Crystal record: HfZr4Cu (P4/mmm)

This crystal was modelled from HfZr4Zn (P4/mmm) by replacing Zn by Cu.

The geometry is from r2SCAN (our DFT code, 500 eV cutoff) under symmetry constraints. Values from PBEsol (our DFT code) follow a separate relaxation.

Computing times, on virtual CPUs of a shared Intel Xeon server
Method | k-points | One run
r2SCAN (our DFT code) | 12×12×3 | 1.9 min on 1 CPU
PBEsol (our DFT code) | 12×12×3 | 60 s on 1 CPU
LAK (VASP) | 12×12×3 | not given
HSE06 (our DFT code) | 10×10×3 | 2.3 min on 6 CPUs
HISS+SOC (our DFT code) | 10×10×3 | 4.5 min on 16 CPUs
One run is the wall time to compute the 6-atom cell from scratch, at fixed geometry with those k-points, plus any analysis of its bands, orbitals and charges, which differs between methods.

The plasma energy is the unscreened one, from the bands' slopes on the Fermi surface, which was sampled on a fine grid of its own, and not on the k-mesh. It is not the plasmon's energy, which is shifted by transitions between bands. Among metals that have been measured, Drude fits to optical data mostly come within 10% of such values for simple and noble metals. They are up to about 40% lower for transition metals and their compounds, and lower still for strongly correlated ones. The mean over directions is a root mean square. Spin-orbit coupling can matter with Hf: in tests on metals with 5d elements, it lowered the plasma energy by 5% typically and 17% at most. The resistivity is only the part that phonons cause in a perfect, ordered crystal, by the Boltzmann equation with harmonic phonons and no thermal expansion. In tests, half of 74 compounds measured 1.1 to 2 times r2SCAN's value, or 1.2 to 2.1 times PBEsol's, in part from their defects. A quarter measured more, carbides often several times as much, and a few about a third less than was computed. Spin-orbit coupling is left out, and can matter with Hf: in tests with Ta, W, Re, Ir and Pt, leaving it out put the resistivity 4 to 36% low. With a mean free path under about 3 nm a real metal's resistivity begins to saturate. That is left out, and may be why PBEsol puts titanium's and vanadium's about 25% high. Vanadium's is 60% high in r2SCAN, which makes its coupling too strong. The mean over directions is the inverse of the mean conductivity, and is near a polycrystal's value.

The crystal is tetragonal (P4/mmm). Its primitive cell in fractional coordinates:
a, b, c = 3.199, 3.199, 12.39 Å; α, β, γ = 90°, 90°, 90°
Cu 0.5 0.5 0.5
Zr 0 0 0.3609
Zr 0 0 0.6391
Zr 0.5 0.5 0.1804
Zr 0.5 0.5 0.8196
Hf 0 0 0

Method | Formation energy (eV/atom) | Volume per atom (Å³) | Resistivity from phonons at 300 K (mean over directions), in μΩ cm | Drude plasma energy (mean over directions), in eV
r2SCAN | −0.028 | 21.13 | 70.0 | 3.85
PBEsol | −0.043 | 20.28 | 73.7 | 3.83

It has no band gap in r2SCAN, and the states at the Fermi level are mainly Zr d. It has none in HSE06 or HISS+SOC either.

At 0 K, r2SCAN finds no imaginary vibration in a supercell of 192 atoms.